Relaxed structures: CdZnSe2

Films of CdZnSe2 with (11-20) faces were cut to different thicknesses. Each has the bulk's composition, and bare surfaces. Indices refer to the conventional cell of the ordered crystal (R3m). The in-plane lattice was held at the bulk's, and all atoms relaxed.

The (11-20) surface of CdZnSe2 (R3m), 4.1 Å film, relaxed in PBEsol (Quantum ESPRESSO):
8
Lattice="7.2212 0.0007 0 -2.3646 6.7541 0 0 0 15.0673" pbc="T T F"
Se 5.739 0.906 6.182
Se 1.144 4.407 6.419
Cd -1.014 3.22 7.234
Zn 1.448 6.664 7.189
Cd -2.196 6.597 7.834
Zn 2.63 3.287 7.878
Se 2.327 1.03 8.649
Se 4.557 4.283 8.885

The (11-20) surface of CdZnSe2 (R3m), 6.2 Å film, relaxed in PBEsol (Quantum ESPRESSO):
12
Lattice="7.2212 0.0007 0 -2.3646 6.7541 0 0 0 17.1346" pbc="T T F"
Se 5.89 0.763 6.244
Se 1.315 4.312 6.441
Cd -0.984 3.233 6.845
Zn 1.451 6.634 7.01
Cd 7.011 0.148 8.567
Se 2.337 1.006 8.567
Zn 2.248 3.531 8.567
Se 4.596 4.271 8.567
Zn 1.451 6.634 10.125
Cd -0.984 3.233 10.289
Se 1.315 4.312 10.693
Se 5.89 0.763 10.89

The (11-20) surface of CdZnSe2 (R3m), 8.3 Å film, relaxed in PBEsol (Quantum ESPRESSO):
16
Lattice="7.2212 0.0007 0 -2.3646 6.7541 0 0 0 19.2018" pbc="T T F"
Se 5.852 0.795 6.129
Se 1.312 4.303 6.479
Cd -0.956 3.182 6.997
Zn 1.513 6.616 7.089
Cd 7.133 0.075 8.285
Zn 2.327 3.464 8.503
Se 2.392 0.965 8.622
Se 4.647 4.243 8.701
Se 5.83 0.866 10.501
Se 1.209 4.342 10.58
Zn 3.509 0.087 10.699
Cd 5.951 3.452 10.917
Zn 2.695 3.239 12.112
Cd -2.138 6.559 12.205
Se 2.494 0.926 12.723
Se 4.67 4.172 13.073
